Relaxed structures: Ag2O

In Ag2O, one O atom in 8 was replaced by H, N or F. All runs used one cell of 24 atoms, in which the atoms and the lattice relaxed.

H substituting for O in Ag2O (Pn-3m), 1 in 8, relaxed in PBEsol (Quantum ESPRESSO):
24
Lattice="4.8007 4.3861 4.8202 -4.6544 4.2399 -4.8202 -4.8007 -4.3861 4.8202" pbc="T T T"
O -2.33 2.119 -2.323
Ag -3.57 0.994 -1.091
Ag -1.09 3.243 -1.091
Ag -8.426 0.763 -0.964
O -0.219 8.172 -0.199
O -4.734 -0.141 0.193
O 0.074 4.378 0.193
Ag -1.433 0.826 1.018
Ag -3.227 3.411 1.018
Ag -6.355 0.806 1.189
Ag 1.153 7.417 1.173
Ag -3.645 -1.142 1.652
Ag -1.015 5.379 1.652
O -2.33 2.119 2.371
Ag 0.798 1.262 2.673
Ag -5.458 2.975 2.673
O -2.403 -2.194 2.967
Ag -3.529 1.037 3.678
Ag -1.131 3.2 3.678
Ag -1.035 -0.912 3.856
O 0.36 0.451 4.621
Ag -3.106 -0.955 6.009
Ag -1.013 1.206 5.993
H -2.403 -2.194 7.188

N substituting for O in Ag2O (Pn-3m), 1 in 8, relaxed in PBEsol (Quantum ESPRESSO):
{"group": "I-43m", "cell": {"a": 9.401}, "sites": [["Ag", "8c", 0.1217, 0.1217, 0.8783], ["Ag", "24g", 0.1246, 0.3741, 0.6259], ["N", "2a", 0, 0, 0], ["O", "6b", 0, 0, 0.5], ["O", "8c", 0.2475, 0.2475, 0.7525]]}

F substituting for O in Ag2O (Pn-3m), 1 in 8, relaxed in PBEsol (Quantum ESPRESSO):
{"group": "I-43m", "cell": {"a": 9.526}, "sites": [["Ag", "8c", 0.1333, 0.1333, 0.8667], ["Ag", "24g", 0.1149, 0.1149, 0.3607], ["F", "2a", 0, 0, 0], ["O", "6b", 0, 0, 0.5], ["O", "8c", 0.2394, 0.2394, 0.2394]]}
